Relaxed structures: Y5Si3

In Y5Si3, one Si atom in 12 (10-fold site) was replaced by Al, Ga or Ge. All runs used one cell of 32 atoms, in which the atoms and the lattice relaxed.

Y5Si3 (Fmmm), relaxed in r2SCAN:
{"group": "Fmmm", "cell": {"a": 10.693, "b": 10.694, "c": 13.596}, "sites": [["Si", "8f", 0.25, 0.25, 0.25], ["Si", "8g", 0.1251, 0, 0], ["Si", "8h", 0, 0.1251, 0.5], ["Y", "8e", 0.25, 0.25, 0], ["Y", "16m", 0, 0.171, 0.1443], ["Y", "16n", 0.171, 0, 0.3557]]}

Y5Si3 (Fmmm), relaxed in PBEsol:
{"group": "Fmmm", "cell": {"a": 10.529, "b": 10.53, "c": 13.479}, "sites": [["Si", "8f", 0.25, 0.25, 0.25], ["Si", "8g", 0.1219, 0, 0.5], ["Si", "8h", 0, 0.122, 0], ["Y", "8e", 0.25, 0.25, 0], ["Y", "16m", 0, 0.1732, 0.355], ["Y", "16n", 0.1732, 0, 0.145]]}

Y5Si3 (Fmmm), relaxed in HSE06:
{"group": "Fmmm", "cell": {"a": 10.765, "b": 10.775, "c": 13.427}, "sites": [["Si", "8f", 0.25, 0.25, 0.25], ["Si", "8g", 0.1318, 0, 0.5], ["Si", "8h", 0, 0.1323, 0], ["Y", "8e", 0.25, 0.25, 0], ["Y", "16m", 0, 0.1664, 0.3561], ["Y", "16n", 0.1663, 0, 0.1437]]}

Y5Si3 (Fmmm), relaxed in HISS:
{"group": "Fmmm", "cell": {"a": 10.8, "b": 10.811, "c": 13.376}, "sites": [["Si", "8f", 0.25, 0.25, 0.25], ["Si", "8g", 0.1347, 0, 0.5], ["Si", "8h", 0, 0.1353, 0], ["Y", "8e", 0.25, 0.25, 0], ["Y", "16m", 0, 0.1642, 0.3563], ["Y", "16n", 0.1642, 0, 0.1434]]}

Al substituting for Si (10-fold site) in Y5Si3 (Fmmm), 1 in 12, relaxed in r2SCAN (doubtful: the cells may differ in a second way, such as a distortion that only some of them made, so their differences needn't come from the stated change):
{"group": "C222", "cell": {"a": 10.699, "b": 13.76, "c": 10.696}, "sites": [["Al", "2b", 0, 0.5, 0], ["Si", "2a", 0, 0, 0], ["Si", "2c", 0, 0.5, 0.5], ["Si", "2d", 0, 0, 0.5], ["Si", "4k", 0.25, 0.25, 0.6242], ["Si", "4k", 0.25, 0.25, 0.8741], ["Si", "8l", 0.1251, 0.2498, 0.2514], ["Y", "4g", 0, 0.2637, 0], ["Y", "4h", 0, 0.2358, 0.5], ["Y", "8l", 0.0789, 0.3926, 0.7432], ["Y", "8l", 0.0792, 0.1065, 0.7535], ["Y", "8l", 0.2438, 0.1077, 0.0797], ["Y", "8l", 0.2459, 0.3938, 0.4217]]}

Al substituting for Si (10-fold site) in Y5Si3 (Fmmm), 1 in 12, relaxed in PBEsol (doubtful: the cells may differ in a second way, such as a distortion that only some of them made, so their differences needn't come from the stated change):
{"group": "C222", "cell": {"a": 10.532, "b": 13.655, "c": 10.532}, "sites": [["Al", "2b", 0, 0.5, 0], ["Si", "2a", 0, 0, 0], ["Si", "2c", 0, 0.5, 0.5], ["Si", "2d", 0, 0, 0.5], ["Si", "4k", 0.25, 0.25, 0.6271], ["Si", "4k", 0.25, 0.25, 0.8706], ["Si", "8l", 0.1284, 0.25, 0.2511], ["Y", "4g", 0, 0.2631, 0], ["Y", "4h", 0, 0.2372, 0.5], ["Y", "8l", 0.0767, 0.3931, 0.7424], ["Y", "8l", 0.077, 0.106, 0.7533], ["Y", "8l", 0.2429, 0.1073, 0.0771], ["Y", "8l", 0.2462, 0.3945, 0.4236]]}

Al substituting for Si (10-fold site) in Y5Si3 (Fmmm), 1 in 12, relaxed in HSE06 (doubtful: the cells may differ in a second way, such as a distortion that only some of them made, so their differences needn't come from the stated change):
{"group": "C222", "cell": {"a": 10.765, "b": 13.604, "c": 10.767}, "sites": [["Al", "2b", 0, 0.5, 0], ["Si", "2a", 0, 0, 0], ["Si", "2c", 0, 0.5, 0.5], ["Si", "2d", 0, 0, 0.5], ["Si", "4k", 0.25, 0.25, 0.6181], ["Si", "4k", 0.25, 0.25, 0.8806], ["Si", "8l", 0.1191, 0.2498, 0.2517], ["Y", "4g", 0, 0.2602, 0], ["Y", "4h", 0, 0.2389, 0.5], ["Y", "8l", 0.0827, 0.1067, 0.7526], ["Y", "8l", 0.083, 0.3924, 0.7446], ["Y", "8l", 0.2452, 0.1079, 0.0836], ["Y", "8l", 0.2469, 0.3936, 0.4184]]}

Al substituting for Si (10-fold site) in Y5Si3 (Fmmm), 1 in 12, relaxed in HISS (doubtful: the cells may differ in a second way, such as a distortion that only some of them made, so their differences needn't come from the stated change):
{"group": "C222", "cell": {"a": 10.822, "b": 13.513, "c": 10.827}, "sites": [["Al", "2b", 0, 0.5, 0], ["Si", "2a", 0, 0, 0], ["Si", "2c", 0, 0.5, 0.5], ["Si", "2d", 0, 0, 0.5], ["Si", "4k", 0.25, 0.25, 0.6136], ["Si", "4k", 0.25, 0.25, 0.8852], ["Si", "8l", 0.1145, 0.2499, 0.2517], ["Y", "4g", 0, 0.2568, 0], ["Y", "4h", 0, 0.2446, 0.5], ["Y", "8l", 0.0854, 0.107, 0.7512], ["Y", "8l", 0.0864, 0.3925, 0.7463], ["Y", "8l", 0.2463, 0.1079, 0.0867], ["Y", "8l", 0.2488, 0.3936, 0.4152]]}

Ga substituting for Si (10-fold site) in Y5Si3 (Fmmm), 1 in 12, relaxed in r2SCAN:
{"group": "C222", "cell": {"a": 10.717, "b": 13.638, "c": 10.708}, "sites": [["Ga", "2b", 0, 0.5, 0], ["Si", "2a", 0, 0, 0], ["Si", "2c", 0, 0.5, 0.5], ["Si", "2d", 0, 0, 0.5], ["Si", "4k", 0.25, 0.25, 0.6242], ["Si", "4k", 0.25, 0.25, 0.875], ["Si", "8l", 0.1244, 0.2501, 0.2508], ["Y", "4g", 0, 0.2548, 0], ["Y", "4h", 0, 0.2503, 0.5], ["Y", "8l", 0.0789, 0.1063, 0.7501], ["Y", "8l", 0.0801, 0.3942, 0.7486], ["Y", "8l", 0.248, 0.1064, 0.08], ["Y", "8l", 0.2495, 0.1059, 0.4214]]}

Ga substituting for Si (10-fold site) in Y5Si3 (Fmmm), 1 in 12, relaxed in PBEsol:
{"group": "C222", "cell": {"a": 10.541, "b": 13.544, "c": 10.537}, "sites": [["Ga", "2b", 0, 0.5, 0], ["Si", "2a", 0, 0, 0], ["Si", "2c", 0, 0.5, 0.5], ["Si", "2d", 0, 0, 0.5], ["Si", "4k", 0.25, 0.25, 0.6276], ["Si", "4k", 0.25, 0.25, 0.8715], ["Si", "8l", 0.1281, 0.25, 0.2505], ["Y", "4g", 0, 0.2516, 0], ["Y", "4h", 0, 0.2499, 0.5], ["Y", "8l", 0.0766, 0.1054, 0.7497], ["Y", "8l", 0.0771, 0.3945, 0.7484], ["Y", "8l", 0.2486, 0.1057, 0.0773], ["Y", "8l", 0.2499, 0.1052, 0.4238]]}

Ga substituting for Si (10-fold site) in Y5Si3 (Fmmm), 1 in 12, relaxed in HSE06:
{"group": "C222", "cell": {"a": 10.773, "b": 13.514, "c": 10.777}, "sites": [["Ga", "2b", 0, 0.5, 0], ["Si", "2a", 0, 0, 0], ["Si", "2c", 0, 0.5, 0.5], ["Si", "2d", 0, 0, 0.5], ["Si", "4k", 0.25, 0.25, 0.6181], ["Si", "4k", 0.25, 0.25, 0.8814], ["Si", "8l", 0.1186, 0.2505, 0.2513], ["Y", "4g", 0, 0.2573, 0], ["Y", "4h", 0, 0.2509, 0.5], ["Y", "8l", 0.0821, 0.1071, 0.7506], ["Y", "8l", 0.0845, 0.394, 0.7486], ["Y", "8l", 0.2469, 0.1069, 0.0839], ["Y", "8l", 0.2488, 0.1062, 0.4178]]}

Ga substituting for Si (10-fold site) in Y5Si3 (Fmmm), 1 in 12, relaxed in HISS:
{"group": "C222", "cell": {"a": 10.809, "b": 13.46, "c": 10.814}, "sites": [["Ga", "2b", 0, 0.5, 0], ["Si", "2a", 0, 0, 0], ["Si", "2c", 0, 0.5, 0.5], ["Si", "2d", 0, 0, 0.5], ["Si", "4k", 0.25, 0.25, 0.6148], ["Si", "4k", 0.25, 0.25, 0.8847], ["Si", "8l", 0.1154, 0.2508, 0.2512], ["Y", "4g", 0, 0.2552, 0], ["Y", "4h", 0, 0.2549, 0.5], ["Y", "8l", 0.084, 0.1075, 0.7497], ["Y", "8l", 0.087, 0.394, 0.7498], ["Y", "8l", 0.2474, 0.1064, 0.4156], ["Y", "8l", 0.2475, 0.107, 0.086]]}

Ge substituting for Si (10-fold site) in Y5Si3 (Fmmm), 1 in 12, relaxed in r2SCAN (doubtful):
{"group": "C222", "cell": {"a": 10.717, "b": 13.578, "c": 10.719}, "sites": [["Ge", "2b", 0, 0.5, 0], ["Si", "2a", 0, 0, 0], ["Si", "2c", 0, 0.5, 0.5], ["Si", "2d", 0, 0, 0.5], ["Si", "4k", 0.25, 0.25, 0.6229], ["Si", "4k", 0.25, 0.25, 0.877], ["Si", "8l", 0.1231, 0.2501, 0.25], ["Y", "4g", 0, 0.2393, 0], ["Y", "4h", 0, 0.2596, 0.5], ["Y", "8l", 0.0803, 0.1059, 0.7471], ["Y", "8l", 0.0806, 0.3938, 0.7521], ["Y", "8l", 0.2473, 0.1059, 0.4197], ["Y", "8l", 0.2478, 0.3938, 0.0807]]}

Ge substituting for Si (10-fold site) in Y5Si3 (Fmmm), 1 in 12, relaxed in PBEsol:
{"group": "C222", "cell": {"a": 10.538, "b": 13.489, "c": 10.538}, "sites": [["Ge", "2b", 0, 0.5, 0], ["Si", "2a", 0, 0, 0], ["Si", "2c", 0, 0.5, 0.5], ["Si", "2d", 0, 0, 0.5], ["Si", "4k", 0.25, 0.25, 0.6275], ["Si", "4k", 0.25, 0.25, 0.8723], ["Si", "8l", 0.1277, 0.25, 0.25], ["Y", "4g", 0, 0.2461, 0], ["Y", "4h", 0, 0.2507, 0.5], ["Y", "8l", 0.0771, 0.3945, 0.7497], ["Y", "8l", 0.0773, 0.1048, 0.7493], ["Y", "8l", 0.2497, 0.3947, 0.0773], ["Y", "8l", 0.2499, 0.105, 0.423]]}

Ge substituting for Si (10-fold site) in Y5Si3 (Fmmm), 1 in 12, relaxed in HSE06 (doubtful: the cells may differ in a second way, such as a distortion that only some of them made, so their differences needn't come from the stated change):
{"group": "C222", "cell": {"a": 10.768, "b": 13.451, "c": 10.781}, "sites": [["Ge", "2b", 0, 0.5, 0], ["Si", "2a", 0, 0, 0], ["Si", "2c", 0, 0.5, 0.5], ["Si", "2d", 0, 0, 0.5], ["Si", "4k", 0.25, 0.25, 0.6168], ["Si", "4k", 0.25, 0.25, 0.883], ["Si", "8l", 0.1176, 0.2501, 0.2501], ["Y", "4g", 0, 0.2402, 0], ["Y", "4h", 0, 0.2583, 0.5], ["Y", "8l", 0.0839, 0.1064, 0.7473], ["Y", "8l", 0.0844, 0.3933, 0.7517], ["Y", "8l", 0.2476, 0.1062, 0.4161], ["Y", "8l", 0.248, 0.3934, 0.0842]]}

Ge substituting for Si (10-fold site) in Y5Si3 (Fmmm), 1 in 12, relaxed in HISS (doubtful: the cells may differ in a second way, such as a distortion that only some of them made, so their differences needn't come from the stated change):
{"group": "C222", "cell": {"a": 10.821, "b": 13.357, "c": 10.832}, "sites": [["Ge", "2b", 0, 0.5, 0], ["Si", "2a", 0, 0, 0], ["Si", "2c", 0, 0.5, 0.5], ["Si", "2d", 0, 0, 0.5], ["Si", "4k", 0.25, 0.25, 0.6134], ["Si", "4k", 0.25, 0.25, 0.8865], ["Si", "8l", 0.1141, 0.2499, 0.2501], ["Y", "4g", 0, 0.2441, 0], ["Y", "4h", 0, 0.2516, 0.5], ["Y", "8l", 0.0864, 0.393, 0.7502], ["Y", "8l", 0.0867, 0.1063, 0.7489], ["Y", "8l", 0.2488, 0.3935, 0.0867], ["Y", "8l", 0.2499, 0.1062, 0.4136]]}
